Relaxed structures: AuCuAl4

One point defect at a time was put into AuCuAl4: Al-on-Cu antisite; Au vacancy. The perfect cell has 36 atoms. Its lattice was held, and the atoms relaxed.

A neutral Al-on-Cu antisite in AuCuAl4 (Cccm), 36-atom cell, relaxed in PBEsol (VASP):
{"group": "C222", "cell": {"a": 8.746, "b": 15.101, "c": 8.628}, "sites": [["Al", "2b", 0, 0.5, 0], ["Al", "4k", 0.25, 0.25, 0.5967], ["Al", "4k", 0.25, 0.25, 0.9053], ["Al", "8l", 0.0941, 0.0909, 0.7506], ["Al", "8l", 0.0972, 0.245, 0.2495], ["Al", "8l", 0.1035, 0.4213, 0.741], ["Al", "8l", 0.2403, 0.0883, 0.1011], ["Al", "8l", 0.2499, 0.0836, 0.4077], ["Au", "2a", 0, 0, 0], ["Au", "2d", 0, 0, 0.5], ["Au", "4g", 0, 0.3362, 0], ["Au", "4h", 0, 0.3323, 0.5], ["Cu", "2c", 0, 0.5, 0.5], ["Cu", "4g", 0, 0.1683, 0], ["Cu", "4h", 0, 0.1665, 0.5]]}

A neutral Au vacancy in AuCuAl4 (Cccm), 36-atom cell, relaxed in PBEsol (VASP):
{"group": "C222", "cell": {"a": 8.746, "b": 15.101, "c": 8.628}, "sites": [["Al", "4k", 0.25, 0.25, 0.602], ["Al", "4k", 0.25, 0.25, 0.9111], ["Al", "8l", 0.0932, 0.0854, 0.759], ["Al", "8l", 0.0961, 0.4227, 0.7512], ["Al", "8l", 0.0972, 0.2409, 0.2474], ["Al", "8l", 0.2389, 0.0791, 0.0841], ["Al", "8l", 0.2494, 0.0842, 0.4013], ["Au", "2d", 0, 0, 0.5], ["Au", "4g", 0, 0.3318, 0], ["Au", "4h", 0, 0.333, 0.5], ["Cu", "2b", 0, 0.5, 0], ["Cu", "2c", 0, 0.5, 0.5], ["Cu", "4g", 0, 0.1581, 0], ["Cu", "4h", 0, 0.1669, 0.5]]}
